Relaxed structures: HfNi3Zn2

Films of HfNi3Zn2 with (10-10) faces were cut to different thicknesses. Each has the bulk's composition, and bare surfaces. Indices refer to the conventional cell of the ordered crystal (P-3m1). On the cubic axes of the simpler crystal in which Zn and Hf aren't told apart, (10-10) is of the type {211}. The in-plane lattice was held at the bulk's, and all atoms relaxed.

The (10-10) surface of HfNi3Zn2 (P-3m1), 3.6 Å film, relaxed in r2SCAN:
12
Lattice="4.1741 0 0 0 10.296 0 0 0 15.3973" pbc="T T F"
Hf 0 1.755 6.434
Zn 0 6.907 6.419
Ni 0 4.238 6.845
Ni 0 9.3 6.79
Ni 2.087 2.629 7.589
Zn 2.087 0 7.699
Zn 2.087 5.148 7.699
Ni 2.087 7.667 7.808
Ni 0 0.996 8.608
Ni 0 6.058 8.553
Zn 0 3.389 8.978
Hf 0 8.541 8.963

The (10-10) surface of HfNi3Zn2 (P-3m1), 3.6 Å film, relaxed in PBEsol:
12
Lattice="4.1583 0 0 0 10.2606 0 0 0 15.3973" pbc="T T F"
Hf 0 1.75 6.432
Zn 0 6.879 6.402
Ni 0 9.269 6.791
Ni 0 4.211 6.856
Ni 2.079 2.606 7.604
Zn 2.079 0 7.699
Zn 2.079 5.13 7.699
Ni 2.079 7.654 7.793
Ni 0 6.049 8.542
Ni 0 0.992 8.607
Zn 0 3.382 8.996
Hf 0 8.51 8.966

The (10-10) surface of HfNi3Zn2 (P-3m1), 7.2 Å film, relaxed in r2SCAN:
24
Lattice="4.1741 0 0 0 10.296 0 0 0 18.9932" pbc="T T F"
Hf 0 1.91 6.648
Zn 0 6.852 6.616
Ni 0 9.446 6.68
Ni 0 4.352 7.058
Ni 2.087 7.983 7.341
Zn 2.087 5.47 7.541
Zn 2.087 0.138 7.572
Ni 2.087 2.983 7.688
Ni 0 0.797 8.87
Hf 0 8.52 8.906
Ni 0 5.84 9.046
Zn 0 3.354 9.212
Zn 2.087 6.942 9.782
Ni 2.087 4.456 9.947
Hf 2.087 1.776 10.087
Ni 2.087 9.499 10.123
Ni 0 7.313 11.306
Zn 0 10.158 11.421
Zn 0 4.826 11.452
Ni 0 2.313 11.652
Ni 2.087 5.944 11.935
Ni 2.087 0.85 12.313
Hf 2.087 8.386 12.345
Zn 2.087 3.444 12.377

The (10-10) surface of HfNi3Zn2 (P-3m1), 7.2 Å film, relaxed in PBEsol:
24
Lattice="4.1583 0 0 0 10.2606 0 0 0 18.9932" pbc="T T F"
Zn 0 6.841 6.617
Hf 0 1.914 6.672
Ni 0 9.435 6.693
Ni 0 4.351 7.078
Ni 2.079 7.987 7.334
Zn 2.079 5.482 7.544
Zn 2.079 0.164 7.589
Ni 2.079 2.998 7.698
Ni 0 0.784 8.888
Hf 0 8.483 8.906
Ni 0 5.816 9.062
Zn 0 3.331 9.218
Zn 2.079 6.929 9.775
Ni 2.079 4.445 9.931
Hf 2.079 1.778 10.087
Ni 2.079 9.476 10.106
Ni 0 7.263 11.296
Zn 0 4.779 11.45
Zn 0 10.097 11.405
Ni 0 2.274 11.66
Ni 2.079 5.91 11.916
Ni 2.079 0.826 12.3
Hf 2.079 8.346 12.322
Zn 2.079 3.42 12.376

The (10-10) surface of HfNi3Zn2 (P-3m1), 10.8 Å film, relaxed in r2SCAN:
36
Lattice="4.1741 0 0 0 10.296 0 0 0 22.5891" pbc="T T F"
Hf 0 1.877 6.586
Zn 0 6.881 6.588
Ni 0 9.432 6.643
Ni 0 4.354 6.858
Ni 2.087 7.854 7.525
Zn 2.087 0.087 7.602
Ni 2.087 2.921 7.64
Zn 2.087 5.371 7.615
Ni 0 0.934 8.857
Ni 0 5.994 8.931
Hf 0 8.609 8.896
Zn 0 3.509 9.043
Zn 2.087 6.91 10.002
Hf 2.087 1.834 10.085
Ni 2.087 4.433 10.114
Ni 2.087 9.543 10.147
Ni 0 7.568 11.24
Zn 0 0 11.295
Ni 0 2.728 11.349
Zn 0 5.148 11.295
Ni 2.087 0.753 12.442
Ni 2.087 5.863 12.475
Hf 2.087 8.462 12.504
Zn 2.087 3.386 12.587
Zn 0 6.787 13.546
Hf 0 1.687 13.693
Ni 0 4.302 13.658
Ni 0 9.362 13.732
Ni 2.087 7.375 14.949
Zn 2.087 4.925 14.974
Zn 2.087 10.209 14.987
Ni 2.087 2.442 15.064
Ni 0 5.942 15.731
Ni 0 0.864 15.946
Zn 0 3.415 16.001
Hf 0 8.419 16.003

The (10-10) surface of HfNi3Zn2 (P-3m1), 10.8 Å film, relaxed in PBEsol:
36
Lattice="4.1583 0 0 0 10.2606 0 0 0 22.5891" pbc="T T F"
Zn 0 6.903 6.593
Ni 0 9.476 6.646
Hf 0 1.935 6.653
Ni 0 4.4 6.918
Ni 2.079 7.976 7.402
Zn 2.079 0.175 7.634
Zn 2.079 5.473 7.612
Ni 2.079 3.018 7.679
Ni 0 0.923 8.906
Hf 0 8.585 8.875
Ni 0 5.966 8.966
Zn 0 3.502 9.086
Zn 2.079 6.918 9.972
Hf 2.079 1.85 10.097
Ni 2.079 4.448 10.119
Ni 2.079 9.516 10.145
Ni 0 7.556 11.208
Zn 0 0 11.295
Zn 0 5.13 11.295
Ni 0 2.704 11.381
Ni 2.079 0.745 12.444
Ni 2.079 5.813 12.47
Hf 2.079 8.41 12.492
Zn 2.079 3.343 12.617
Zn 0 6.759 13.503
Ni 0 4.295 13.623
Hf 0 1.675 13.714
Ni 0 9.338 13.683
Ni 2.079 7.243 14.91
Zn 2.079 4.787 14.977
Zn 2.079 10.086 14.955
Ni 2.079 2.285 15.187
Ni 0 5.861 15.671
Ni 0 0.785 15.943
Hf 0 8.325 15.936
Zn 0 3.358 15.996
